Computed properties of Ba2LuPtO6 (P4/mmm)

This crystal was modelled from Ba2ScPtO6 (Fm-3m) by rearranging the Sc and Pt atoms into a pattern of space group P4/mmm, then replacing Sc by Lu.

Structure relaxed by r2SCAN in our DFT code. Relaxed separately: the hybrid HSE06 (our DFT code), the machine-learned potential MACE-MPA-0 and MS-PBEl (VASP).

Computing times, on virtual CPUs of a shared AMD EPYC server
Method | k-points | One run
r2SCAN (our DFT code) | 6×6×8 | 71 s on 1 CPU
MS-PBEl (VASP) | 6×6×8 | not given
r2SCAN+rVV10 (our DFT code) | 6×6×8 | 38 s on 1 CPU
HSE06 (our DFT code) | 6×6×8 | 79 s on 6 CPUs
HSE12s (our DFT code) | 6×6×8 | 89 s on 6 CPUs
MACE-MPA-0 | n/a | under 1 s on 1 CPU
One run is the wall time to compute the 10-atom cell from scratch, at fixed geometry with those k-points, plus any analysis of its bands, orbitals and charges, which differs between methods.

A machine-learned potential finds that this structure, once disturbed, distorts and gains at least 6 meV per atom. HSE06 tends to make a metal's bands too wide and its moments too large, so a GGA is often nearer to measurement. MS-PBEl is a meta-GGA “made simple”, meant for molecules on metals. The density of states is a broadened average over interpolated bands, and can be 20% or more from the value at the Fermi level itself. A review of the runs doubts the bulk modulus, shear modulus, band gap, density of states and formation energy from HSE06 (our DFT code) and HSE12s (our DFT code), as the run may have ended in a false, metastable or unconverged electronic or spin state.

The crystal is tetragonal, P4/mmm (No. 123), with a = 5.847 Å, c = 4.224 Å. Its sites are O 4j (0.262, 0.262, 0), 1b (0, 0, 1/2), 1d (1/2, 1/2, 1/2); Lu 1a (0, 0, 0); Pt 1c (1/2, 1/2, 0); Ba 2e (0, 1/2, 1/2).

Property | r2SCAN | HSE06 | MACE-MPA-0 | MS-PBEl
Formation energy (eV/atom) | −2.426 | −2.157 | −2.381 | −2.149
Volume per atom (Å³) | 14.44 | 14.35 | 14.77 | 14.77
Bulk modulus (GPa) | 140 | 140 | 134 | n/a
Density of states at E_F (states/eV per atom) | 0.81 | 0.34 | n/a | 0.82
Shear modulus (GPa) | 81 | 88 | 72 | n/a
Debye temperature from elasticity (K) | 420 | 436 | 397 | n/a
Highest phonon at Γ (cm⁻¹) | n/a | 710 | 644 | n/a

It has no band gap in r2SCAN, and the states at the Fermi level are mainly O p and Pt d. It has none in HSE06 or HSE12s either.

At 0 K, PBEsol in our DFT code finds it unstable, with imaginary vibration at the zone centre (down to 162i cm⁻¹).